Crystal record: CsBe4Bi3 (P4/mmm)

This crystal was modelled from CsBe4As3 (P4/mmm) by replacing As by Bi.

Method
Structure relaxed by r2SCAN in the program VASP. Also run on that structure: the hybrid HSE06 (VASP). Relaxed separately: PBEsol (VASP) and the machine-learned potential SevenNet-0.

Computing times, on virtual CPUs of a shared Intel Xeon server
Method | k-points | One run
r2SCAN (VASP) | 9×9×3 | not given
r2SCAN (GPAW) | 9×9×3 | 1.9 min on 4 CPUs
PBEsol (VASP) | 9×9×3 | not given
mTASK (VASP) | 9×9×3 | not given
r2SCAN+D4 (VASP) | 9×9×3 | not given
HSE06 (VASP) | 10×10×4 | not given
M06-SX (VASP) | 5×5×2 | not given
SevenNet-0 | n/a | under 1 s on 1 CPU
One run is the wall time to compute the 8-atom cell from scratch, at fixed geometry with those k-points, plus any analysis of its bands, orbitals and charges, which differs between methods. HSE06 (VASP) takes its exact exchange from every second k-point along each axis.

A machine-learned potential finds that this structure, once disturbed, distorts and gains at least 59 meV per atom. Spin-orbit coupling is left out of the properties listed below, though the crystal holds Bi. The density of states is a broadened average over interpolated bands, and can be 20% or more from the value at the Fermi level itself.

Structure
The crystal is tetragonal (P4/mmm). Its primitive cell in fractional coordinates:
a, b, c = 4.202, 4.202, 11.399 Å; α, β, γ = 90°, 90°, 90°
Be 0 0.5 0.3552
Be 0 0.5 0.6448
Be 0.5 0 0.3552
Be 0.5 0 0.6448
Bi 0 0 0.5
Bi 0.5 0.5 0.2285
Bi 0.5 0.5 0.7715
Cs 0 0 0

Properties
Property | Method and value
Band gap (eV) | r2SCAN gives 0.02, HSE06 gives 0.24, PBEsol gives 0.00
Formation energy (eV/atom) | r2SCAN gives 0.207, PBEsol gives 0.256, SevenNet-0 gives 0.263
Volume per atom (Å³) | r2SCAN gives 25.16, PBEsol gives 24.19, SevenNet-0 gives 25.20
Bulk modulus (GPa) | r2SCAN gives 33, PBEsol gives 32
Density of states at E_F (states/eV per atom) | PBEsol gives 0.08
Shear modulus (GPa) | r2SCAN gives 18, PBEsol gives 12
Debye temperature from elasticity (K) | r2SCAN gives 185, PBEsol gives 156

The r2SCAN gap is so narrow that the bands may be crossed or inverted. mTASK in the program VASP disagrees on the band gap, giving 0.68 eV.

Stability
At 0 K, PBEsol finds it unstable, with imaginary vibration at the zone centre (down to 78i cm⁻¹). In r2SCAN it is unstable against its elements.